Relaxed structures: TiAl3

In TiAl3, every Al atom was replaced by Cu, In or Pt. Each began in the structure of TiAl3, and the atoms and the lattice relaxed within its symmetry.

TiCu3 (Fm-3m), unstable to distortion according to a learned potential, relaxed in r2SCAN+D3(BJ) (our DFT code):
{"group": "Fm-3m", "cell": {"a": 5.818}, "sites": [["Cu", "4b", 0, 0, 0.5], ["Cu", "8c", 0.25, 0.25, 0.25], ["Ti", "4a", 0, 0, 0]]}

TiIn3 (I4/mmm), relaxed in r2SCAN-L (VASP):
{"group": "I4/mmm", "cell": {"a": 4.208, "c": 9.619}, "sites": [["In", "2b", 0, 0, 0.5], ["In", "4d", 0, 0.5, 0.25], ["Ti", "2a", 0, 0, 0]]}

TiIn3 (I4/mmm), relaxed in r2SCAN+D3(BJ) (our DFT code):
{"group": "I4/mmm", "cell": {"a": 4.162, "c": 9.517}, "sites": [["In", "2b", 0, 0, 0.5], ["In", "4d", 0, 0.5, 0.25], ["Ti", "2a", 0, 0, 0]]}

TiPt3 (I4/mmm), relaxed in r2SCAN-L (VASP):
{"group": "I4/mmm", "cell": {"a": 3.929, "c": 7.993}, "sites": [["Pt", "2b", 0, 0, 0.5], ["Pt", "4d", 0, 0.5, 0.25], ["Ti", "2a", 0, 0, 0]]}

TiPt3 (I4/mmm), relaxed in r2SCAN+D3(BJ) (our DFT code):
{"group": "I4/mmm", "cell": {"a": 3.88, "c": 7.913}, "sites": [["Pt", "2b", 0, 0, 0.5], ["Pt", "4d", 0, 0.5, 0.25], ["Ti", "2a", 0, 0, 0]]}

TiCu3 (I4/mmm), held on the lattice of TiAl3, spin-polarized, relaxed in r2SCAN (our DFT code):
{"group": "I4/mmm", "cell": {"a": 3.823, "c": 8.566}, "sites": [["Cu", "2b", 0, 0, 0.5], ["Cu", "4d", 0, 0.5, 0.25], ["Ti", "2a", 0, 0, 0]]}

TiCu3 (I4/mmm), held on the lattice of TiAl3, spin-polarized, relaxed in PBEsol (our DFT code):
{"group": "I4/mmm", "cell": {"a": 3.815, "c": 8.556}, "sites": [["Cu", "2b", 0, 0, 0.5], ["Cu", "4d", 0, 0.5, 0.25], ["Ti", "2a", 0, 0, 0]]}

TiCu3 (I4/mmm), held on the lattice of TiAl3, spin-polarized, relaxed in LDA (GPAW):
{"group": "I4/mmm", "cell": {"a": 3.78, "c": 8.49}, "sites": [["Cu", "2b", 0, 0, 0.5], ["Cu", "4d", 0, 0.5, 0.25], ["Ti", "2a", 0, 0, 0]]}

TiCu3 (I4/mmm), held on the lattice of TiAl3, spin-polarized, relaxed in r2SCAN-L (VASP):
{"group": "I4/mmm", "cell": {"a": 3.81, "c": 8.529}, "sites": [["Cu", "2b", 0, 0, 0.5], ["Cu", "4d", 0, 0.5, 0.25], ["Ti", "2a", 0, 0, 0]]}

TiCu3 (I4/mmm), held on the lattice of TiAl3, spin-polarized, relaxed in r2SCAN+D3(BJ) (our DFT code):
{"group": "I4/mmm", "cell": {"a": 3.8, "c": 8.512}, "sites": [["Cu", "2b", 0, 0, 0.5], ["Cu", "4d", 0, 0.5, 0.25], ["Ti", "2a", 0, 0, 0]]}

TiCu3 (I4/mmm), held on the lattice of TiAl3, spin-polarized, relaxed in HSE06 (our DFT code):
{"group": "I4/mmm", "cell": {"a": 3.817, "c": 8.601}, "sites": [["Cu", "2b", 0, 0, 0.5], ["Cu", "4d", 0, 0.5, 0.25], ["Ti", "2a", 0, 0, 0]]}

TiCu3 (I4/mmm), held on the lattice of TiAl3, spin-polarized, relaxed in HSE12s (our DFT code):
{"group": "I4/mmm", "cell": {"a": 3.813, "c": 8.592}, "sites": [["Cu", "2b", 0, 0, 0.5], ["Cu", "4d", 0, 0.5, 0.25], ["Ti", "2a", 0, 0, 0]]}
